Ag5Tl3 (C2/m)

This crystal was derived from Ag5Al3 (C2/m) by replacing Al by Tl.

The geometry is from r2SCAN (500 eV cutoff) under symmetry constraints. Values from PBEsol and the machine-learned potential PET-OMat-S follow a separate relaxation.

Computing times, on virtual CPUs of a shared Intel Xeon server
Method | k-points | One run
r2SCAN | 14×14×14 | 3.6 min on 8 CPUs
PBEsol | 14×14×14 | 2.7 min on 6 CPUs
HISS | 11×11×11 | 3.5 min on 16 CPUs
HSE06 | 11×11×11 | 4.1 min on 16 CPUs
PET-OMat-S | n/a | under 1 s on 1 CPU
One run is the wall time to compute the 8-atom cell from scratch, at fixed geometry with those k-points, plus any analysis of its bands, orbitals and charges, which differs between methods.

The cell's proportions changed by 61% as it relaxed. The density of states is a broadened average over interpolated bands, and can be 20% or more from the value at the Fermi level itself.

Method | Formation energy (eV/atom) | Volume per atom (Å³) | Bulk modulus (GPa) | Density of states at E_F (states/eV per atom)
r2SCAN | 0.116 | 21.16 | n/a | 0.26
PBEsol | 0.108 | 20.09 | n/a | 0.27
PET-OMat-S | 0.108 | 21.78 | 52 | n/a

It has no band gap in r2SCAN. It has none in HISS or HSE06 either.

At 0 K, PET-OMat-S finds a vibration that is very soft or unstable. In r2SCAN it is unstable against its elements.

The crystal is monoclinic (C2/m). Its primitive cell in JSON:
{"lattice_angstrom": [[0.0, -3.4007, 0.0], [-5.1258, 1.7003, 0.6276], [0.7103, 1.7003, -9.799]], "species": ["Tl", "Tl", "Tl", "Ag", "Ag", "Ag", "Ag", "Ag"], "fractional": [[0.5, 0.5, 0.5], [0.6172, 0.381, 0.8534], [0.3828, 0.619, 0.1466], [0.0, 0.0, 0.0], [0.8529, 0.0908, 0.615], [0.1471, 0.9092, 0.385], [0.7208, 0.2054, 0.2362], [0.2792, 0.7946, 0.7638]]}